Relaxed structures: MgY2ScC

One point defect at a time was put into MgY2ScC: Mg vacancy; Mg-on-Sc antisite; Mg-on-Y antisite. The perfect cell has 40 atoms. Its lattice was held, and the atoms relaxed.

A neutral Mg vacancy in MgY2ScC (P4/mmm), 40-atom cell, relaxed in r2SCAN:
{"group": "I4/mmm", "cell": {"a": 10.087, "c": 18.123}, "sites": [["C", "16m", 0.2477, 0.2477, 0.376], ["Mg", "2a", 0, 0, 0], ["Mg", "4c", 0, 0.5, 0], ["Mg", "4d", 0, 0.5, 0.25], ["Mg", "4e", 0, 0, 0.2489], ["Sc", "8f", 0.25, 0.25, 0.25], ["Sc", "8h", 0.2416, 0.2416, 0], ["Y", "16n", 0, 0.2502, 0.3739], ["Y", "16n", 0, 0.2517, 0.1262]]}

A neutral Mg vacancy in MgY2ScC (P4/mmm), 40-atom cell, relaxed in PBEsol:
{"group": "I4/mmm", "cell": {"a": 9.968, "c": 17.92}, "sites": [["C", "16m", 0.248, 0.248, 0.3758], ["Mg", "2a", 0, 0, 0], ["Mg", "4c", 0, 0.5, 0], ["Mg", "4d", 0, 0.5, 0.25], ["Mg", "4e", 0, 0, 0.2491], ["Sc", "8f", 0.25, 0.25, 0.25], ["Sc", "8h", 0.2424, 0.2424, 0], ["Y", "16n", 0, 0.2496, 0.3747], ["Y", "16n", 0, 0.2519, 0.1262]]}

A neutral Mg-on-Sc antisite in MgY2ScC (P4/mmm), 40-atom cell, relaxed in r2SCAN:
{"group": "I4/mmm", "cell": {"a": 10.087, "c": 18.123}, "sites": [["C", "4e", 0, 0, 0.127], ["C", "4e", 0, 0, 0.3752], ["C", "8g", 0, 0.5, 0.1253], ["Mg", "2a", 0, 0, 0], ["Mg", "8f", 0.25, 0.25, 0.25], ["Mg", "8h", 0.246, 0.246, 0.5], ["Sc", "2b", 0, 0, 0.5], ["Sc", "4c", 0, 0.5, 0], ["Sc", "4d", 0, 0.5, 0.25], ["Sc", "4e", 0, 0, 0.2488], ["Y", "16n", 0, 0.2492, 0.1232], ["Y", "16n", 0, 0.2504, 0.3748]]}

A neutral Mg-on-Sc antisite in MgY2ScC (P4/mmm), 40-atom cell, relaxed in PBEsol:
{"group": "I4/mmm", "cell": {"a": 9.968, "c": 17.92}, "sites": [["C", "4e", 0, 0, 0.127], ["C", "4e", 0, 0, 0.3751], ["C", "8g", 0, 0.5, 0.1253], ["Mg", "2a", 0, 0, 0], ["Mg", "8f", 0.25, 0.25, 0.25], ["Mg", "8h", 0.246, 0.246, 0.5], ["Sc", "2b", 0, 0, 0.5], ["Sc", "4c", 0, 0.5, 0], ["Sc", "4d", 0, 0.5, 0.25], ["Sc", "4e", 0, 0, 0.2489], ["Y", "16n", 0, 0.2495, 0.1236], ["Y", "16n", 0, 0.2502, 0.3747]]}

A neutral Mg-on-Y antisite in MgY2ScC (P4/mmm), 40-atom cell, relaxed in r2SCAN:
{"group": "Immm", "cell": {"a": 10.087, "b": 10.087, "c": 18.123}, "sites": [["C", "4e", 0.2452, 0.5, 0.5], ["C", "4f", 0.2491, 0.5, 0], ["C", "8m", 0.2498, 0.5, 0.25], ["Mg", "2a", 0, 0, 0], ["Mg", "8l", 0, 0.2478, 0.1259], ["Mg", "8l", 0, 0.2503, 0.3767], ["Sc", "8m", 0.2409, 0, 0.1238], ["Sc", "8m", 0.2486, 0.5, 0.1247], ["Y", "2b", 0, 0.5, 0.5], ["Y", "2c", 0, 0, 0.5], ["Y", "2d", 0, 0.5, 0], ["Y", "4i", 0, 0, 0.2547], ["Y", "4j", 0, 0.5, 0.251], ["Y", "8k", 0.25, 0.25, 0.25], ["Y", "8n", 0.2461, 0.2483, 0]]}

A neutral Mg-on-Y antisite in MgY2ScC (P4/mmm), 40-atom cell, relaxed in PBEsol:
{"group": "Immm", "cell": {"a": 9.968, "b": 9.968, "c": 17.92}, "sites": [["C", "4e", 0.2453, 0.5, 0.5], ["C", "4f", 0.2493, 0.5, 0], ["C", "8m", 0.2498, 0.5, 0.2501], ["Mg", "2a", 0, 0, 0], ["Mg", "8l", 0, 0.2482, 0.1261], ["Mg", "8l", 0, 0.2505, 0.3765], ["Sc", "8m", 0.2408, 0, 0.124], ["Sc", "8m", 0.2486, 0.5, 0.1248], ["Y", "2b", 0, 0.5, 0.5], ["Y", "2c", 0, 0, 0.5], ["Y", "2d", 0, 0.5, 0], ["Y", "4i", 0, 0, 0.255], ["Y", "4j", 0, 0.5, 0.2513], ["Y", "8k", 0.25, 0.25, 0.25], ["Y", "8n", 0.2468, 0.2487, 0]]}
